Computed properties of ZrTaIr2 (P4/mmm)

The starting structure is a calculated one from the Alexandria database (agm003181440).

r2SCAN: meta-GGA DFT (our DFT code), gave the structure
HSE06: hybrid DFT (our DFT code), at the r2SCAN geometry
PBEsol: plane-wave DFT (our DFT code), relaxed for itself
PET-OMAD-S: machine-learned potential, relaxed for itself

Computing times, on virtual CPUs of a shared AMD EPYC server
Method | k-points | One run
r2SCAN (our DFT code) | 12×12×5 | 24 s on 1 CPU
r2SCAN (VASP) | 12×12×5 | not given
PBEsol (our DFT code) | 12×12×5 | 18 s on 1 CPU
HLE17 (VASP) | 12×12×5 | not given
r2SCAN+SOC (our DFT code) | 12×12×5 | 48 s on 1 CPU
HSE12s (our DFT code) | 11×11×5 | 29 s on 4 CPUs
HSE06 (our DFT code) | 11×11×5 | 27 s on 4 CPUs
PET-OMAD-S | n/a | under 1 s on 1 CPU
One run is the wall time to compute the 4-atom cell from scratch, at fixed geometry with those k-points, plus any analysis of its bands, orbitals and charges, which differs between methods.

The Fermi velocity is from interpolated bands, which at times puts it 10 to 20% too low. HSE06 tends to make a metal's bands too wide and its moments too large, so a GGA is often nearer to measurement. The density of states is a broadened average over interpolated bands, and can be 20% or more from the value at the Fermi level itself.

The crystal is tetragonal (P4/mmm). Its primitive cell in POSCAR format:
ZrTaIr2
1.0
2.9897 0 0
0 2.9897 0
0 0 7.5262
Zr Ta Ir
1 1 2
Direct
0 0 0
0 0 0.5
0.5 0.5 0.2719
0.5 0.5 0.7281

Property | r2SCAN | HSE06 | PBEsol | PET-OMAD-S
Formation energy (eV/atom) | −0.735 | n/a | −0.661 | −0.663
Volume per atom (Å³) | 16.82 | n/a | 16.45 | 16.39
Bulk modulus (GPa) | n/a | n/a | 236 | 222
Density of states at E_F (states/eV per atom) | 0.73 | 0.57 | 0.80 | n/a
Shear modulus (GPa) | n/a | n/a | 78 | 75
Debye temperature from elasticity (K) | n/a | n/a | 285 | 279
Highest phonon at Γ (cm⁻¹) | n/a | n/a | 201 | 196
Mean Fermi velocity (10⁵ m/s) | 4.1 | 4.6 | 4.2 | n/a

It has no band gap in r2SCAN, and the states at the Fermi level are mainly Ta d, Zr d and Ir d. It has none in HSE12s or HSE06 either.

At 0 K, PBEsol finds no imaginary vibration at the zone centre.